Computed properties of Sr2La6Li3Mg (I4mm)

Sr2La6Li3Mg was derived from SrLa3Zn2 (P4/mmm) by replacing Zn by Mg, then replacing 75% of the Mg by Li in an ordered pattern.

VASP relaxed the cell in r2SCAN, with PBE PAW potentials (Li_sv, Mg, Sr_sv, La), a 520 eV cutoff, Gaussian smearing of 0.1 eV. A copy was also relaxed with PBEsol (VASP) and the machine-learned potential PET-OMat-S.

Computing times, on virtual CPUs of a shared Intel Xeon server
Method | k-points | One run
r2SCAN (VASP) | 6×6×6 | 5.1 min on 16 CPUs
PBEsol (VASP) | 6×6×6 | 3.3 min on 12 CPUs
PET-OMat-S | n/a | under 1 s on 1 CPU
One run is the wall time to compute the 12-atom cell from scratch, at fixed geometry with those k-points, plus any analysis of its bands, orbitals and charges, which differs between methods.

The density of states is a broadened average over interpolated bands, and can be 20% or more from the value at the Fermi level itself.

The crystal is tetragonal (I4mm). Its primitive cell in extended XYZ format, in Å:
12
Lattice="-3.9548 3.9548 0 -3.9548 -3.9548 0 3.9548 0 13.6848" pbc="T T T"
Li 0 0 4.884
Li -3.955 0 4.935
Li 0 0 8.794
Mg -3.955 0 8.737
Sr 0 0 0.017
Sr -3.955 0 0.019
La -1.977 -1.977 6.797
La -1.977 1.977 6.797
La -1.977 -1.977 3.053
La -1.977 1.977 3.053
La -1.977 -1.977 10.668
La -1.977 1.977 10.668

At 0 K, PET-OMat-S finds a vibration that is very soft or unstable. In r2SCAN it is unstable against its elements.

Method | Formation energy (eV/atom) | Volume per atom (Å³) | Bulk modulus (GPa) | Density of states within 0.4 eV of E_F (states/eV per atom)
r2SCAN | 0.104 | 35.67 | n/a | 1.41
PBEsol | 0.140 | 32.89 | n/a | 1.45
PET-OMat-S | 0.105 | 34.94 | 21 | n/a

It has no band gap in r2SCAN, and the states at the Fermi level are mainly La d.